Relaxed structures: HgSe

The crystal structure of HgSe was changed from P3121 to R-3m or zinc blende. The composition was held, and the atoms and the lattice relaxed within each structure's symmetry.

HgSe (P3121), unstable to distortion according to a learned potential, relaxed in PBEsol (VASP):
{"group": "P3_121", "cell": {"a": 4.026, "c": 9.863}, "sites": [["Hg", "3a", 0, 0.3466, "2/3"], ["Se", "3b", 0, 0.2948, "1/6"]]}

HgSe (Fm-3m), unstable to distortion according to a learned potential, relaxed in PBEsol (VASP):
{"group": "Fm-3m", "cell": {"a": 5.681}, "sites": [["Hg", "4a", 0, 0, 0], ["Se", "4b", 0, 0, 0.5]]}
